Relaxed structures: PbCd2SeTe2

In PbCd2SeTe2, every Cd atom was replaced by Mg or Hg. Each began in the structure of PbCd2SeTe2, and the atoms and the lattice relaxed within its symmetry.

PbCd2SeTe2 (Cm), relaxed in r2SCAN (VASP):
{"group": "Cm", "cell": {"a": 15.441, "b": 4.541, "c": 6.646, "beta": 110.39}, "sites": [["Cd", "2a", 0.0073, 0, 0.9972], ["Cd", "2a", 0.1569, 0.5, 0.6663], ["Pb", "2a", 0.3445, 0, 0.357], ["Se", "2a", 0.0137, 0.5, 0.793], ["Te", "2a", 0.1518, 0, 0.4056], ["Te", "2a", 0.3257, 0.5, 0.0309]]}

PbCd2SeTe2 (Cm), relaxed in PBEsol (GPAW):
{"group": "Cm", "cell": {"a": 15.141, "b": 4.484, "c": 6.603, "beta": 110.35}, "sites": [["Cd", "2a", 0.0078, 0, 0.9997], ["Cd", "2a", 0.1568, 0.5, 0.665], ["Pb", "2a", 0.3458, 0, 0.3559], ["Se", "2a", 0.0127, 0.5, 0.7937], ["Te", "2a", 0.1522, 0, 0.4063], ["Te", "2a", 0.3248, 0.5, 0.0295]]}

PbCd2SeTe2 (Cm), relaxed in WC (SIESTA):
{"group": "Cm", "cell": {"a": 15.389, "b": 4.525, "c": 6.618, "beta": 110.54}, "sites": [["Cd", "2a", 0.0077, 0, 0.9991], ["Cd", "2a", 0.1565, 0.5, 0.6664], ["Pb", "2a", 0.3455, 0, 0.358], ["Se", "2a", 0.0117, 0.5, 0.7895], ["Te", "2a", 0.1525, 0, 0.4066], ["Te", "2a", 0.3262, 0.5, 0.0303]]}

PbMg2SeTe2 (Cm), relaxed in r2SCAN (VASP):
{"group": "Cm", "cell": {"a": 15.377, "b": 4.457, "c": 6.482, "beta": 110.25}, "sites": [["Mg", "2a", 0.0082, 0, 0.9897], ["Mg", "2a", 0.1554, 0.5, 0.6703], ["Pb", "2a", 0.3424, 0, 0.3603], ["Se", "2a", 0.0187, 0.5, 0.8017], ["Te", "2a", 0.1474, 0, 0.406], ["Te", "2a", 0.3279, 0.5, 0.022]]}

PbMg2SeTe2 (Cm), relaxed in PBEsol (GPAW):
{"group": "Cm", "cell": {"a": 15.357, "b": 4.437, "c": 6.409, "beta": 110.39}, "sites": [["Mg", "2a", 0.0076, 0, 0.9898], ["Mg", "2a", 0.156, 0.5, 0.6716], ["Pb", "2a", 0.3425, 0, 0.3624], ["Se", "2a", 0.0165, 0.5, 0.7956], ["Te", "2a", 0.1488, 0, 0.4055], ["Te", "2a", 0.3285, 0.5, 0.0251]]}

PbMg2SeTe2 (Cm), relaxed in WC (SIESTA):
{"group": "Cm", "cell": {"a": 15.602, "b": 4.48, "c": 6.416, "beta": 110.71}, "sites": [["Mg", "2a", 0.007, 0, 0.9901], ["Mg", "2a", 0.1555, 0.5, 0.6711], ["Pb", "2a", 0.3427, 0, 0.3649], ["Se", "2a", 0.0159, 0.5, 0.7927], ["Te", "2a", 0.1495, 0, 0.406], ["Te", "2a", 0.3294, 0.5, 0.0252]]}

PbHg2SeTe2 (Cm), relaxed in r2SCAN (VASP):
{"group": "Cm", "cell": {"a": 14.792, "b": 4.567, "c": 6.828, "beta": 109.17}, "sites": [["Hg", "2a", 0.0119, 0, 0.0145], ["Hg", "2a", 0.1507, 0.5, 0.6545], ["Pb", "2a", 0.3545, 0, 0.3431], ["Se", "2a", 0.0068, 0.5, 0.8014], ["Te", "2a", 0.1586, 0, 0.4084], ["Te", "2a", 0.3176, 0.5, 0.0281]]}

PbHg2SeTe2 (Cm), relaxed in PBEsol (GPAW):
{"group": "Cm", "cell": {"a": 14.383, "b": 4.526, "c": 6.798, "beta": 109.17}, "sites": [["Hg", "2a", 0.0115, 0, 0.0166], ["Hg", "2a", 0.1501, 0.5, 0.6506], ["Pb", "2a", 0.3595, 0, 0.343], ["Se", "2a", 0.0036, 0.5, 0.8011], ["Te", "2a", 0.1606, 0, 0.4086], ["Te", "2a", 0.3146, 0.5, 0.0301]]}

PbHg2SeTe2 (Cm), relaxed in WC (SIESTA):
{"group": "Cm", "cell": {"a": 14.269, "b": 4.593, "c": 6.85, "beta": 108.88}, "sites": [["Hg", "2a", 0.0105, 0, 0.0165], ["Hg", "2a", 0.1493, 0.5, 0.648], ["Pb", "2a", 0.3655, 0, 0.3424], ["Se", "2a", 0.0006, 0.5, 0.8012], ["Te", "2a", 0.1624, 0, 0.4091], ["Te", "2a", 0.3118, 0.5, 0.0327]]}

PbMg2SeTe2 (Cm), held on the lattice of PbCd2SeTe2, relaxed in r2SCAN (VASP):
{"group": "Cm", "cell": {"a": 15.434, "b": 4.542, "c": 6.648, "beta": 110.38}, "sites": [["Mg", "2a", 0.0093, 0, 0.9901], ["Mg", "2a", 0.1546, 0.5, 0.6689], ["Pb", "2a", 0.342, 0, 0.3536], ["Se", "2a", 0.0189, 0.5, 0.8044], ["Te", "2a", 0.1478, 0, 0.4087], ["Te", "2a", 0.3274, 0.5, 0.0242]]}

PbMg2SeTe2 (Cm), held on the lattice of PbCd2SeTe2, relaxed in PBEsol (GPAW):
{"group": "Cm", "cell": {"a": 15.14, "b": 4.484, "c": 6.603, "beta": 110.36}, "sites": [["Mg", "2a", 0.009, 0, 0.991], ["Mg", "2a", 0.1554, 0.5, 0.6688], ["Pb", "2a", 0.3439, 0, 0.3558], ["Se", "2a", 0.0159, 0.5, 0.7994], ["Te", "2a", 0.149, 0, 0.4075], ["Te", "2a", 0.3268, 0.5, 0.0274]]}

PbMg2SeTe2 (Cm), held on the lattice of PbCd2SeTe2, relaxed in WC (SIESTA):
{"group": "Cm", "cell": {"a": 15.397, "b": 4.525, "c": 6.616, "beta": 110.56}, "sites": [["Mg", "2a", 0.0083, 0, 0.9912], ["Mg", "2a", 0.1553, 0.5, 0.6686], ["Pb", "2a", 0.344, 0, 0.3587], ["Se", "2a", 0.0151, 0.5, 0.7955], ["Te", "2a", 0.1495, 0, 0.4079], ["Te", "2a", 0.3279, 0.5, 0.0281]]}
